Relaxed structures: In3GaAl3P7

One point defect at a time was put into In3GaAl3P7: In-on-Al antisite (site 2 of 3); P vacancy (site 3 of 7); P vacancy (site 7 of 7). The perfect cell has 42 atoms. Its lattice was held, and the atoms relaxed.

A neutral In-on-Al antisite (site 2 of 3) in In3GaAl3P7 (Cm), 42-atom cell, relaxed in PBEsol (doubtful: it relaxed to a cell whose proportions differ from the given one's by over 8%):
42
Lattice="5.9789 3.452 -0.0009 -0.0001 -6.9039 -0.0009 -1.9878 -1.1536 -22.8215" pbc="T T T"
P 0.003 -6.905 -21.933
P 1.998 -3.458 -21.933
P 3.993 -0.001 -21.942
In 0.002 -6.906 -19.413
In 1.996 -3.456 -19.413
In 3.99 -0.002 -19.425
P 0.001 -2.305 -18.478
P 3.988 -2.299 -18.479
P 2 1.145 -18.478
Ga 0 -2.305 -16.137
Ga 3.989 -2.299 -16.138
Ga 2 1.146 -16.137
P 0.012 -4.609 -15.417
P 3.99 -4.595 -15.417
P 1.989 -1.157 -15.416
Al 0.017 -4.612 -13.056
Al 3.989 -4.589 -13.057
Al 1.982 -1.16 -13.056
P 3.989 -0.002 -12.432
P 1.996 -3.454 -12.295
P 0.003 -0.002 -12.294
Al 1.995 -3.453 -9.916
Al 0.002 -0.001 -9.915
In 3.988 -0.001 -9.91
P 1.89 -5.693 -9.132
P 3.988 -2.425 -9.132
P 0.108 -2.242 -9.131
In 1.976 -5.743 -6.602
In 0.02 -2.291 -6.602
In 3.987 -2.323 -6.602
P -0.014 -4.595 -5.656
P 2.009 -1.143 -5.655
P 3.988 2.283 -5.655
Al -0.004 -4.6 -3.308
Al 1.998 -1.148 -3.308
Al 3.987 2.295 -3.308
P 1.994 -3.453 -2.608
P 0.001 0 -2.607
P 3.987 -0.001 -2.591
In 0 -6.902 -0.067
In 1.995 -3.453 -0.067
In 3.984 -0.001 -0.054

A neutral P vacancy (site 3 of 7) in In3GaAl3P7 (Cm), 42-atom cell, spin-polarized, relaxed in PBEsol (doubtful: it relaxed to a cell whose proportions differ from the given one's by over 8%):
41
Lattice="5.9789 3.452 -0.0009 -0.0001 -6.9039 -0.0009 -1.9878 -1.1536 -22.8215" pbc="T T T"
P 1.997 -3.459 -21.953
P 0.005 -0.006 -21.988
P 3.99 -0.005 -21.952
In 0.007 -6.903 -19.435
In 1.997 -3.455 -19.408
In 3.987 0.001 -19.407
P 1.992 -5.756 -18.421
P 0.004 -2.296 -18.434
P 3.995 -2.305 -18.435
Ga 1.995 -5.751 -16.052
Ga 0.004 -2.296 -16.071
Ga 3.992 -2.3 -16.072
P -0.004 -4.594 -15.294
P 3.997 -4.596 -15.295
P 1.998 -1.157 -15.295
Al -0.012 -4.591 -12.907
Al 4.004 -4.591 -12.908
Al 1.997 -1.157 -12.908
P 0.034 -6.881 -12.134
P 1.996 -3.481 -12.148
P 3.959 0.023 -12.135
Al 1.997 -3.386 -9.769
Al -0.034 -6.915 -9.746
Al 4.027 -0.011 -9.748
P 0.006 -2.295 -9.067
P 3.986 -2.295 -9.068
In 1.992 1.128 -7.446
In 0.001 -2.314 -6.509
In 3.985 -2.314 -6.51
P 0.174 -4.715 -5.847
P 1.993 -0.965 -5.84
P 3.812 2.188 -5.847
Al 0.056 -4.643 -3.471
Al 1.993 -1.096 -3.466
Al 3.931 2.261 -3.471
P 1.993 -3.422 -2.706
P -0.033 -0.027 -2.705
P 4.02 -0.027 -2.706
In 1.992 -3.442 -0.138
In 3.998 -0.011 -0.138
In 5.966 3.442 -0.138

A neutral P vacancy (site 7 of 7) in In3GaAl3P7 (Cm), 42-atom cell, spin-polarized, relaxed in PBEsol (doubtful: it relaxed to a cell whose proportions differ from the given one's by over 8%):
41
Lattice="5.9789 3.452 -0.0009 -0.0001 -6.9039 -0.0009 -1.9878 -1.1536 -22.8215" pbc="T T T"
In -0.329 -4.413 -22.523
P -0.188 -6.961 -21.974
P 1.947 -3.261 -21.974
In 4.209 -0.128 -19.716
In 2.118 -3.493 -19.46
In 0.099 -0.087 -19.46
P 2.188 1.038 -18.664
P 0.095 -2.388 -18.513
P 4.109 -2.339 -18.515
Ga 2.106 1.086 -16.26
Ga 0.059 -2.359 -16.163
Ga 4.066 -2.323 -16.164
P 0.103 -4.661 -15.448
P 2.06 -1.189 -15.441
P 4.053 2.263 -15.441
Al 0.06 -4.637 -13.061
Al 2.036 -1.17 -13.056
Al 4.023 2.274 -13.056
P 2.034 -3.47 -12.298
P 0.037 -0.028 -12.302
P 4.035 -0.027 -12.313
Al 2 -3.454 -9.906
Al 0.008 -0.009 -9.912
Al 4 -0.005 -9.92
P 0.002 -2.303 -9.152
P 3.993 -2.301 -9.171
P 1.998 1.144 -9.175
In 1.946 -5.737 -6.614
In -0.05 -2.273 -6.579
In 3.948 -2.268 -6.61
P -0.036 -4.581 -5.618
P 3.915 -4.562 -5.633
P 1.954 -1.129 -5.618
Al 3.866 -4.534 -3.262
Al -0.061 -4.536 -3.242
Al 1.903 -1.131 -3.242
P -0.094 -6.87 -2.581
P 3.909 0.063 -2.582
P 1.874 -3.384 -2.38
In 4.102 0.373 -0.031
In 5.712 3.164 -0.03
